Fe3Co2Pt6Ni (Amm2)

The starting structure is that of FePt (P4/mmm), with 1/6 of the Fe replaced by Ni and 1/3 of the Fe replaced by Co in one ordered arrangement.

Structure relaxed by PBEsol in the program VASP. Also run on that structure: r2SCAN (VASP) and OFR2 (VASP). Relaxed separately: the machine-learned potential PET-OMat-S.

Computing times, on virtual CPUs of a shared Intel Xeon server
Method | k-points | One run
PBEsol (VASP) | 13×6×6 | not given
r2SCAN (VASP) | 13×6×6 | not given
OFR2 (VASP) | 13×6×6 | not given
PET-OMat-S | n/a | under 1 s on 1 CPU
PBEsol+DMFT (w2dynamics) | 14×6×6 | 26 min on 16 CPUs
One run is the wall time to compute the 12-atom cell from scratch, at fixed geometry with those k-points, plus any analysis of its bands, orbitals and charges, which differs between methods. DMFT's k-points and times are for primitive cells, which can have fewer atoms, and one run covers its bands and all the iterations of its loop.

OFR2 is an orbital-free form of r2SCAN, made for metals, which takes the density's Laplacian in place of the kinetic energy density. The density of states is a broadened average over interpolated bands, and can be 20% or more from the value at the Fermi level itself. The spins were started parallel, and another order may lie lower.

Property | Method and value
Formation energy (eV/atom) | PBEsol gives −0.154, PET-OMat-S gives −0.182
Spin moment per atom (μB) | PBEsol gives 1.27, r2SCAN gives 1.39, OFR2 gives 1.30
Volume per atom (Å³) | PBEsol gives 13.16, PET-OMat-S gives 13.15
Bulk modulus (GPa) | PET-OMat-S gives 115
Density of states within 0.4 eV of E_F (states/eV per atom) | PBEsol gives 1.02, r2SCAN gives 0.69, OFR2 gives 0.87

It has no band gap in PBEsol, and the states at the Fermi level are mainly Co d, Fe d and Pt d. The force field EAM disagrees on the bulk modulus, giving 220 GPa. Dynamical mean-field theory (PBEsol+DMFT in w2dynamics; U = 7.3 eV and J = 0.88 eV on Co d; U = 6.6 eV and J = 0.82 eV on Fe d; U = 8.5 eV and J = 0.93 eV on Ni d) describes the paramagnet at 600 K. Such results depend on U and J. The paramagnet is a bad metal, in which d electrons of Fe scatter too strongly to form quasiparticles, so it has no mass enhancement. It has unscreened d moments of up to 2.6 μB.

At 0 K, PET-OMat-S finds no imaginary vibration at the zone centre.

The crystal is orthorhombic (Amm2). Its primitive cell in POSCAR format:
Fe3Co2Pt6Ni
1.0
-2.6776 0 0
0 5.3675 0
0 -2.6837 -10.9918
Fe Co Ni Pt
3 2 1 6
Direct
0 0.9989 0.9978
0 0.6674 0.3348
0 0.8328 0.6655
0 0.5017 0.0035
0 0.3333 0.6666
0 0.166 0.3319
0.5 0.3329 0.1663
0.5 0.8334 0.1663
0.5 0.0027 0.5003
0.5 0.1696 0.8334
0.5 0.4976 0.5003
0.5 0.6638 0.8334